Relaxed structures: HfZr2C2

In HfZr2C2, every Hf atom was replaced by Ti or Nb. Each began in the structure of HfZr2C2, and the atoms and the lattice relaxed within its symmetry.

HfZr2C2 (Immm), relaxed in PBEsol (our DFT code):
{"group": "Immm", "cell": {"a": 3.291, "b": 4.657, "c": 9.812}, "sites": [["C", "4j", 0, 0.5, 0.3348], ["Hf", "2a", 0, 0, 0], ["Zr", "4i", 0, 0, 0.3227]]}

HfZr2C2 (Immm), relaxed in GAM (VASP):
{"group": "Immm", "cell": {"a": 3.31, "b": 4.685, "c": 9.826}, "sites": [["C", "4j", 0, 0.5, 0.3342], ["Hf", "2a", 0, 0, 0], ["Zr", "4i", 0, 0, 0.3243]]}

HfZr2C2 (Immm), relaxed in HSE06 (our DFT code):
{"group": "Immm", "cell": {"a": 3.313, "b": 4.675, "c": 9.886}, "sites": [["C", "4j", 0, 0.5, 0.3347], ["Hf", "2a", 0, 0, 0], ["Zr", "4i", 0, 0, 0.3209]]}

TiZr2C2 (Immm), relaxed in PBEsol (our DFT code):
{"group": "Immm", "cell": {"a": 3.196, "b": 4.662, "c": 9.425}, "sites": [["C", "4j", 0, 0.5, 0.3405], ["Ti", "2a", 0, 0, 0], ["Zr", "4i", 0, 0, 0.3253]]}

TiZr2C2 (Immm), relaxed in GAM (VASP):
{"group": "Immm", "cell": {"a": 3.212, "b": 4.692, "c": 9.465}, "sites": [["C", "4j", 0, 0.5, 0.3407], ["Ti", "2a", 0, 0, 0], ["Zr", "4i", 0, 0, 0.3261]]}

TiZr2C2 (Immm), relaxed in HSE06 (our DFT code):
{"group": "Immm", "cell": {"a": 3.206, "b": 4.686, "c": 9.471}, "sites": [["C", "4j", 0, 0.5, 0.3412], ["Ti", "2a", 0, 0, 0], ["Zr", "4i", 0, 0, 0.3234]]}

NbZr2C2 (Immm), relaxed in r2SCAN (our DFT code):
{"group": "Immm", "cell": {"a": 3.215, "b": 4.772, "c": 9.604}, "sites": [["C", "4j", 0, 0.5, 0.3375], ["Nb", "2a", 0, 0, 0], ["Zr", "4i", 0, 0, 0.3244]]}

NbZr2C2 (Immm), relaxed in PBEsol (our DFT code):
{"group": "Immm", "cell": {"a": 3.194, "b": 4.712, "c": 9.532}, "sites": [["C", "4j", 0, 0.5, 0.3375], ["Nb", "2a", 0, 0, 0], ["Zr", "4i", 0, 0, 0.3251]]}

NbZr2C2 (Immm), relaxed in GAM (VASP):
{"group": "Immm", "cell": {"a": 3.191, "b": 4.775, "c": 9.505}, "sites": [["C", "4j", 0, 0.5, 0.3365], ["Nb", "2a", 0, 0, 0], ["Zr", "4i", 0, 0, 0.3279]]}

NbZr2C2 (Immm), relaxed in HSE06 (our DFT code):
{"group": "Immm", "cell": {"a": 3.2, "b": 4.753, "c": 9.561}, "sites": [["C", "4j", 0, 0.5, 0.3382], ["Nb", "2a", 0, 0, 0], ["Zr", "4i", 0, 0, 0.3233]]}

TiZr2C2 (Immm), held on the lattice of HfZr2C2, relaxed in r2SCAN (our DFT code):
{"group": "Immm", "cell": {"a": 3.317, "b": 4.698, "c": 9.907}, "sites": [["C", "4j", 0, 0.5, 0.3405], ["Ti", "2a", 0, 0, 0], ["Zr", "4i", 0, 0, 0.3194]]}

TiZr2C2 (Immm), held on the lattice of HfZr2C2, relaxed in PBEsol (our DFT code):
{"group": "Immm", "cell": {"a": 3.291, "b": 4.657, "c": 9.812}, "sites": [["C", "4j", 0, 0.5, 0.3407], ["Ti", "2a", 0, 0, 0], ["Zr", "4i", 0, 0, 0.3204]]}

TiZr2C2 (Immm), held on the lattice of HfZr2C2, relaxed in GAM (VASP):
{"group": "Immm", "cell": {"a": 3.31, "b": 4.685, "c": 9.826}, "sites": [["C", "4j", 0, 0.5, 0.3407], ["Ti", "2a", 0, 0, 0], ["Zr", "4i", 0, 0, 0.3223]]}

TiZr2C2 (Immm), held on the lattice of HfZr2C2, relaxed in HSE06 (our DFT code):
{"group": "Immm", "cell": {"a": 3.313, "b": 4.676, "c": 9.885}, "sites": [["C", "4j", 0, 0.5, 0.3415], ["Ti", "2a", 0, 0, 0], ["Zr", "4i", 0, 0, 0.3183]]}
